Computed properties of Hf2Ta3NbC6 (P-3m1)

The starting structure is that of HfTaC2 (R-3m), with 1/3 of the Hf replaced by Nb in one ordered arrangement.

Method
Structure relaxed by r2SCAN in our DFT code. Relaxed separately: PBEsol (our DFT code).

Computing times, on virtual CPUs of a shared AMD EPYC server
Method | k-points | One run
r2SCAN (our DFT code) | 12×12×2 | 75 s on 1 CPU
r2SCAN (GPAW) | 12×12×2 | not given
PBEsol (our DFT code) | 12×12×2 | 41 s on 1 CPU
MS1 (VASP) | 12×12×2 | not given
SCAN (VASP) | 12×12×2 | not given
HSE06 (our DFT code) | 11×11×2 | 1.7 min on 6 CPUs
HISS+SOC (our DFT code) | 11×11×2 | 2.5 min on 16 CPUs
PBEsol+DMFT (w2dynamics) | 14×14×2 | not given
One run is the wall time to compute the 12-atom cell from scratch, at fixed geometry with those k-points, plus any analysis of its bands, orbitals and charges, which differs between methods. DMFT's k-points and times are for primitive cells, which can have fewer atoms, and one run covers its bands and all the iterations of its loop.

The formation energy's elemental references include diamond-cubic C. The resistivity is only the part that phonons cause in a perfect, ordered crystal, by the Boltzmann equation with harmonic phonons and no thermal expansion. In tests, half of 74 compounds measured 1.1 to 2 times r2SCAN's value, or 1.2 to 2.1 times PBEsol's, in part from their defects. A quarter measured more, carbides often several times as much, and a few about a third less than was computed. Spin-orbit coupling is left out, and can matter with Hf or Ta: in tests with Ta, W, Re, Ir and Pt, leaving it out put the resistivity 4 to 36% low. The mean over directions is the inverse of the mean conductivity, and is near a polycrystal's value.

Structure
data_Hf2Ta3NbC6
_symmetry_space_group_name_H-M 'P-3m1'
_symmetry_Int_Tables_number 164
_cell_length_a 3.194
_cell_length_b 3.194
_cell_length_c 15.673
_cell_angle_alpha 90
_cell_angle_beta 90
_cell_angle_gamma 120
loop_
_atom_site_label
_atom_site_fract_x
_atom_site_fract_y
_atom_site_fract_z
C1 0 0 0.2442
C2 0.6667 0.3333 0.0832
C3 0.3333 0.6667 0.4189
Nb1 0 0 0
Hf1 0.6667 0.3333 0.332
Ta1 0 0 0.5
Ta2 0.3333 0.6667 0.1629

Properties
Property | r2SCAN | PBEsol
Formation energy (eV/atom) | −0.897 | −0.812
Volume per atom (Å³) | 11.54 | 11.34
Resistivity from phonons at 300 K (mean over directions), in μΩ cm | n/a | 22.5
Bulk modulus (GPa) | n/a | 308

It has no band gap in r2SCAN. It has none in HSE06 or HISS+SOC either. Dynamical mean-field theory (PBEsol+DMFT in w2dynamics; U = 3 eV and J = 0.48 eV on Nb d) describes the paramagnet at 600 K. Such results depend on U and J. The paramagnet is a Fermi liquid. It has a mass enhancement of 1.0 and no large unscreened d moment.

Stability
At 0 K, PBEsol finds no imaginary vibration in a supercell of 600 atoms.